Relaxed structures: CaRh2B2

One point defect at a time was put into CaRh2B2: B vacancy; Ca vacancy; Ca-on-Rh antisite. The perfect cell has 30 atoms. Its lattice was held, and the atoms relaxed.

A neutral B vacancy in CaRh2B2 (Fddd), 30-atom cell, relaxed in r2SCAN (VASP):
29
Lattice="0 -4.6178 -5.2606 0 -4.6178 5.2606 -8.8929 4.6178 0" pbc="T T T"
B -7.425 -0.705 -2.718
B -1.482 -3.917 -2.63
Ca -4.465 -2.327 -2.594
Rh -5.969 -4.627 -1.388
Rh -8.873 0.022 -1.4
Rh -2.961 -0.009 -1.354
Rh -7.411 -2.294 -1.276
Rh -1.472 -2.293 -1.251
B -2.974 -7.597 -0.01
B -0.005 -6.231 -0.022
Ca -8.884 -4.607 0.007
Ca -2.973 -4.607 -0.007
B -5.929 -3.056 0
B -2.96 -1.613 0.022
Ca -5.929 -0.036 0
B -8.883 1.638 0.01
Rh -7.373 2.282 1.217
Rh -1.493 -6.911 1.251
Rh -4.446 -2.294 1.276
Rh -5.889 -4.627 1.388
Rh -0.003 -4.627 1.354
Rh -2.984 0.022 1.4
B -1.482 -5.278 2.63
Ca -7.392 -2.327 2.594
Ca -1.482 -2.297 2.63
B -7.396 0.705 2.598
B -4.461 -3.913 2.663
B -4.432 -0.705 2.718
Rh -4.484 -2.335 4.044

A neutral B vacancy in CaRh2B2 (Fddd), 30-atom cell, relaxed in PBEsol (VASP):
29
Lattice="0 -4.5888 -5.2531 0 -4.5888 5.2531 -8.8103 4.5888 0" pbc="T T T"
B -7.357 -0.699 -2.72
B -1.468 -3.894 -2.627
Ca -4.422 -2.316 -2.592
Rh -5.917 -4.605 -1.372
Rh -8.79 0.021 -1.393
Rh -7.34 -2.282 -1.295
Rh -1.459 -2.275 -1.257
Rh -2.938 -0.005 -1.342
B -2.946 -7.544 -0.008
B -0.001 -6.197 -0.025
Ca -8.801 -4.574 0.007
Ca -2.947 -4.574 -0.007
B -5.874 -3.031 0
B -2.936 -1.608 0.025
Ca -5.874 -0.054 0
B -8.801 1.633 0.008
Rh -7.282 2.272 1.196
Rh -1.478 -6.864 1.257
Rh 0.001 -4.594 1.342
Rh -4.407 -2.282 1.295
Rh -5.83 -4.605 1.372
Rh -2.957 0.021 1.393
B -1.468 -5.236 2.627
Ca -7.325 -2.316 2.592
Ca -1.468 -2.28 2.627
B -7.315 0.698 2.581
B -4.432 -3.891 2.672
B -4.39 -0.699 2.72
Rh -4.465 -2.316 4.057

A neutral Ca vacancy in CaRh2B2 (Fddd), 30-atom cell, relaxed in r2SCAN (VASP):
{"group": "F222", "cell": {"a": 9.236, "b": 10.521, "c": 17.786}, "sites": [["B", "8e", 0.1754, 0, 0.5], ["B", "8j", 0.0708, 0.25, 0.25], ["B", "16k", 0.0768, 0.2452, 0.5858], ["B", "16k", 0.1761, 0.0002, 0.8333], ["Ca", "4d", 0.25, 0.25, 0.75], ["Ca", "8g", 0, 0, 0.3322], ["Ca", "8h", 0.25, 0.25, 0.0811], ["Rh", "8f", 0, 0.1296, 0.5], ["Rh", "8i", 0.25, 0.1198, 0.25], ["Rh", "16k", 0.0009, 0.1306, 0.1659], ["Rh", "16k", 0.2479, 0.1182, 0.9181]]}

A neutral Ca vacancy in CaRh2B2 (Fddd), 30-atom cell, relaxed in PBEsol (VASP):
{"group": "F222", "cell": {"a": 9.178, "b": 10.506, "c": 17.621}, "sites": [["B", "8e", 0.1797, 0, 0], ["B", "8j", 0.0739, 0.25, 0.25], ["B", "16k", 0.0734, 0.2496, 0.5831], ["B", "16k", 0.1739, 0.0045, 0.3357], ["Ca", "4b", 0, 0, 0.5], ["Ca", "8g", 0, 0, 0.1688], ["Ca", "8h", 0.25, 0.25, 0.0823], ["Rh", "8f", 0, 0.1294, 0], ["Rh", "8i", 0.25, 0.121, 0.25], ["Rh", "16k", 0.0022, 0.131, 0.6679], ["Rh", "16k", 0.249, 0.1202, 0.9159]]}

A neutral Ca-on-Rh antisite in CaRh2B2 (Fddd), 30-atom cell, relaxed in r2SCAN (VASP):
30
Lattice="0 -4.6178 -5.2606 0 -4.6178 5.2606 -8.8929 4.6178 0" pbc="T T T"
Ca -5.929 0 -3.481
B -8 -1.011 -2.777
B -1.489 -3.93 -2.658
Ca -4.278 -2.482 -2.533
Rh -0.002 -4.605 -1.391
Rh -2.962 -0.013 -1.391
Rh -5.929 -4.618 -1.34
Rh -1.482 -2.309 -1.303
Rh -7.354 -2.31 -1.236
B -5.736 -2.894 -0.14
B -6.121 2.894 -0.14
B -3.007 -7.599 0.009
Ca -2.887 -4.617 -0.042
B -0.097 -2.971 0.022
B -8.851 -1.637 0.009
B -2.868 -1.646 0.022
Ca -0.077 -0.001 -0.042
Ca -5.929 0 0.154
Rh -1.482 -6.927 1.21
Rh -4.372 -2.229 1.22
Rh -7.485 2.229 1.22
Rh -0.03 -4.643 1.342
Rh -2.935 0.025 1.342
B -3.857 -3.607 2.483
B -1.475 -5.305 2.603
Ca -1.482 -2.309 2.65
Ca -7.579 -2.136 2.727
B -4.408 -0.658 2.664
B -7.449 0.658 2.664
Rh -4.503 -2.308 4.025

A neutral Ca-on-Rh antisite in CaRh2B2 (Fddd), 30-atom cell, relaxed in PBEsol (VASP):
30
Lattice="0 -4.5888 -5.2531 0 -4.5888 5.2531 -8.8103 4.5888 0" pbc="T T T"
Ca -5.874 0 -3.466
B -7.941 -0.993 -2.781
B -1.459 -3.915 -2.66
Ca -4.242 -2.469 -2.537
Rh -8.804 0.021 -1.369
Rh -2.943 -0.021 -1.369
Rh -5.874 -4.589 -1.332
Rh -1.468 -2.294 -1.318
Rh -7.282 -2.291 -1.246
Ca -2.865 -4.584 -0.052
B -5.676 -2.882 -0.137
B -6.071 2.882 -0.137
B -2.98 -7.55 0.005
B -0.109 -2.94 0.029
B -8.767 -1.628 0.005
B -2.828 -1.649 0.029
Ca -5.874 0 0.148
Rh -1.468 -6.883 1.211
Rh -4.331 -2.215 1.224
Rh -7.416 2.215 1.224
Rh -0.034 -4.61 1.336
Rh -2.902 0.021 1.336
B -3.806 -3.596 2.472
B -1.478 -5.263 2.593
Ca -1.468 -2.294 2.67
Ca -7.505 -2.12 2.716
B -4.361 -0.651 2.663
B -7.386 0.651 2.663
Rh -4.466 -2.298 4.007
Ca -0.072 -4.593 5.202
